Crystal record: BaLaPt4 (F-43m)

BaLaPt4 was derived from CaLaPt4 (F-43m) by replacing Ca by Ba.

r2SCAN: meta-GGA DFT (our DFT code), gave the structure
PBEsol: plane-wave DFT (our DFT code), relaxed for itself

Computing times, on virtual CPUs of a shared Intel Xeon server
Method | k-points | One run
r2SCAN (our DFT code) | 9×9×9 | 86 s on 1 CPU
PBEsol (our DFT code) | 9×9×9 | 52 s on 1 CPU
MS-B86bl (VASP) | 9×9×9 | not given
r2SCAN+SOC (our DFT code) | 9×9×9 | 3 min on 1 CPU
HSE06 (our DFT code) | 7×7×7 | 77 s on 6 CPUs
HSE03 (our DFT code) | 7×7×7 | 65 s on 6 CPUs
One run is the wall time to compute the 6-atom cell from scratch, at fixed geometry with those k-points, plus any analysis of its bands, orbitals and charges, which differs between methods.

The plasma energy is the unscreened one, from the bands' slopes on the Fermi surface, which was sampled on a fine grid of its own, and not on the k-mesh. It is not the plasmon's energy, which is shifted by transitions between bands. Among metals that have been measured, Drude fits to optical data mostly come within 10% of such values for simple and noble metals. They are up to about 40% lower for transition metals and their compounds, and lower still for strongly correlated ones. Spin-orbit coupling can matter with Pt: in tests on metals with 5d elements, it lowered the plasma energy by 5% typically and 17% at most. The resistivity is only the part that phonons cause in a perfect, ordered crystal, by the Boltzmann equation with harmonic phonons and no thermal expansion. In tests, half of 74 compounds measured 1.1 to 2 times r2SCAN's value, or 1.2 to 2.1 times PBEsol's, in part from their defects. A quarter measured more, carbides often several times as much, and a few about a third less than was computed. Spin-orbit coupling is left out, and can matter with Pt: in tests with Ta, W, Re, Ir and Pt, leaving it out put the resistivity 4 to 36% low.

The crystal is cubic (F-43m). Its primitive cell in fractional coordinates:
a, b, c = 5.585, 5.585, 5.585 Å; α, β, γ = 60°, 60°, 60°
Ba 0 0 0
La 0.75 0.75 0.75
Pt 0.3752 0.8743 0.3752
Pt 0.3752 0.3752 0.8743
Pt 0.3752 0.3752 0.3752
Pt 0.8743 0.3752 0.3752

At 0 K, r2SCAN finds no imaginary vibration in a supercell of 48 atoms.

Method | Formation energy (eV/atom) | Volume per atom (Å³) | Resistivity from phonons at 300 K (mean over directions), in μΩ cm | Drude plasma energy (mean over directions), in eV
r2SCAN | −0.981 | 20.53 | 39.5 | 4.15
PBEsol | −0.899 | 19.88 | 36.1 | 4.20

It has no band gap in r2SCAN. It has none in HSE06 or HSE03 either.